Relaxed structures: PdNb2S6

Sheets with different numbers of layers were taken from layered PdNb2S6, stacked as in the bulk. Each sheet stands free in vacuum, and its atoms and in-plane lattice relaxed.

PdNb2S6 (C2/m), relaxed in rev-vdW-DF2 (Quantum ESPRESSO):
{"group": "C2/m", "cell": {"a": 11.866, "b": 3.258, "c": 9.958, "beta": 115.77}, "sites": [["Nb", "4i", 0.1824, 0.5, 0.2908], ["Pd", "2a", 0, 0, 0], ["S", "4i", 0.0092, 0, 0.2411], ["S", "4i", 0.1595, 0.5, 0.5401], ["S", "4i", 0.2194, 0, 0.1264]]}

A sheet of PdNb2S6 (C2/m), 1 layer, relaxed in rev-vdW-DF2 (Quantum ESPRESSO):
9
Lattice="3.2557 0 0 -1.6278 9.0713 0 0 0 16.6467" pbc="T T F"
S 1.628 7.615 6.477
S 0 1.963 7.031
S 1.628 4.661 7.038
Nb 0 6.363 7.874
Pd 0 0 8.323
Nb 1.628 2.708 8.773
S 0 4.41 9.609
S 1.628 7.108 9.616
S 0 1.456 10.169

A sheet of PdNb2S6 (C2/m), 2 layers, relaxed in rev-vdW-DF2 (Quantum ESPRESSO):
18
Lattice="3.2569 0 0 -1.6285 9.0882 0 0 0 22.4611" pbc="T T F"
S 1.628 7.645 6.461
S 0 1.973 7.001
S 1.628 4.687 7.01
Nb 0 6.386 7.85
Pd 0 0.013 8.305
Nb 1.628 2.732 8.737
S 0 4.431 9.588
S 1.628 7.132 9.592
S 0 1.487 10.135
S 0 8.638 12.326
S 1.628 2.993 12.869
S 0 5.694 12.873
Nb 1.628 7.393 13.724
Pd 1.628 1.023 14.156
Nb 0 3.739 14.611
S 1.628 5.437 15.451
S 0 8.152 15.46
S 1.628 2.48 16
